Relaxed structures: Li4CaCdSn2

In Li4CaCdSn2, every Cd atom was replaced by Mg, Zn or Hg. Each began in the structure of Li4CaCdSn2, and the atoms and the lattice relaxed within its symmetry.

Li4CaCdSn2 (R-3m), relaxed in r2SCAN+D3(BJ) (VASP):
{"group": "R-3m", "cell": {"a": 4.755, "c": 23.722}, "sites": [["Ca", "3a", 0, 0, 0], ["Cd", "3b", 0, 0, 0.5], ["Li", "6c", 0, 0, 0.1314], ["Li", "6c", 0, 0, 0.3859], ["Sn", "6c", 0, 0, 0.253]]}

Li4CaCdSn2 (R-3m), relaxed in vdW-DF-cx (SIESTA):
{"group": "R-3m", "cell": {"a": 4.817, "c": 24.066}, "sites": [["Ca", "3a", 0, 0, 0], ["Cd", "3b", 0, 0, 0.5], ["Li", "6c", 0, 0, 0.1313], ["Li", "6c", 0, 0, 0.3865], ["Sn", "6c", 0, 0, 0.2547]]}

Li4CaMgSn2 (R-3m), relaxed in PBE (VASP):
{"group": "R-3m", "cell": {"a": 4.808, "c": 23.865}, "sites": [["Ca", "3a", 0, 0, 0], ["Li", "6c", 0, 0, 0.1295], ["Li", "6c", 0, 0, 0.3824], ["Mg", "3b", 0, 0, 0.5], ["Sn", "6c", 0, 0, 0.25]]}

Li4CaMgSn2 (R-3m), relaxed in vdW-DF-cx (SIESTA):
{"group": "R-3m", "cell": {"a": 4.814, "c": 23.769}, "sites": [["Ca", "3a", 0, 0, 0], ["Li", "6c", 0, 0, 0.129], ["Li", "6c", 0, 0, 0.3808], ["Mg", "3b", 0, 0, 0.5], ["Sn", "6c", 0, 0, 0.2506]]}

Li4CaZnSn2 (R-3m), unstable to distortion according to a learned potential, relaxed in vdW-DF-cx (SIESTA):
{"group": "R-3m", "cell": {"a": 4.747, "c": 23.883}, "sites": [["Ca", "3a", 0, 0, 0], ["Li", "6c", 0, 0, 0.1325], ["Li", "6c", 0, 0, 0.3904], ["Sn", "6c", 0, 0, 0.2538], ["Zn", "3b", 0, 0, 0.5]]}

Li4CaHgSn2 (R-3m), unstable to distortion according to a learned potential, relaxed in r2SCAN+D3(BJ) (VASP):
{"group": "R-3m", "cell": {"a": 4.778, "c": 24.202}, "sites": [["Ca", "3a", 0, 0, 0], ["Hg", "3b", 0, 0, 0.5], ["Li", "6c", 0, 0, 0.1332], ["Li", "6c", 0, 0, 0.3919], ["Sn", "6c", 0, 0, 0.258]]}

Li4CaHgSn2 (R-3m), unstable to distortion according to a learned potential, relaxed in vdW-DF-cx (SIESTA):
{"group": "R-3m", "cell": {"a": 4.818, "c": 24.226}, "sites": [["Ca", "3a", 0, 0, 0], ["Hg", "3b", 0, 0, 0.5], ["Li", "6c", 0, 0, 0.1326], ["Li", "6c", 0, 0, 0.39], ["Sn", "6c", 0, 0, 0.2587]]}

Li4CaZnSn2 (R-3m), held on the lattice of Li4CaCdSn2, relaxed in PBE (VASP):
{"group": "R-3m", "cell": {"a": 4.839, "c": 24.321}, "sites": [["Ca", "3a", 0, 0, 0], ["Li", "6c", 0, 0, 0.1331], ["Li", "6c", 0, 0, 0.3924], ["Sn", "6c", 0, 0, 0.2546], ["Zn", "3b", 0, 0, 0.5]]}

Li4CaZnSn2 (R-3m), held on the lattice of Li4CaCdSn2, relaxed in vdW-DF-cx (SIESTA):
{"group": "R-3m", "cell": {"a": 4.817, "c": 24.065}, "sites": [["Ca", "3a", 0, 0, 0], ["Li", "6c", 0, 0, 0.1327], ["Li", "6c", 0, 0, 0.3905], ["Sn", "6c", 0, 0, 0.2547], ["Zn", "3b", 0, 0, 0.5]]}
